Orthorhombic Cu6SiGe from first principles

This crystal was modelled from Cu3Ge (Pmmn) by making a 1 + 1 superlattice of Ge and Si (100) planes.

The geometry is from r2SCAN (VASP, 500 eV cutoff) under symmetry constraints. Values from PBEsol (GPAW) and the machine-learned potential PET-MAD-S 1.6 follow a separate relaxation.

Computing times, on virtual CPUs of a shared Intel Xeon server
Method | k-points | One run
r2SCAN (VASP) | 10×9×8 | not given
r2SCAN (GPAW) | 10×9×8 | 3.8 min on 8 CPUs
PBEsol (GPAW) | 10×9×8 | 97 s on 6 CPUs
PET-MAD-S 1.6 | n/a | under 1 s on 1 CPU
One run is the wall time to compute the 8-atom cell from scratch, at fixed geometry with those k-points, plus any analysis of its bands, orbitals and charges, which differs between methods.

The density of states is a broadened average over interpolated bands, and can be 20% or more from the value at the Fermi level itself.

The crystal is orthorhombic (Pmm2). Its primitive cell in POSCAR format:
Cu6SiGe
1.0
0 0 -4.1261
0 -4.4788 0
-5.2069 0 0
Cu Si Ge
6 1 1
Direct
0.5 0.8362 0.5
0 0.1528 0
0.5 0.3369 0.7549
0 0.6665 0.7568
0.5 0.3369 0.2451
0 0.6665 0.2432
0.5 0.8232 0
0 0.1811 0.5

At 0 K, PET-MAD-S 1.6 finds no imaginary vibration in a supercell of 64 atoms.

Property | Method and value
Formation energy (eV/atom) | r2SCAN gives −0.023, PBEsol gives −0.075, PET-MAD-S 1.6 gives −0.027
Volume per atom (Å³) | r2SCAN gives 12.03, PBEsol gives 12.01, PET-MAD-S 1.6 gives 11.95
Bulk modulus (GPa) | PET-MAD-S 1.6 gives 133
Density of states within 0.4 eV of E_F (states/eV per atom) | r2SCAN gives 0.26, PBEsol gives 0.27

It has no band gap in r2SCAN.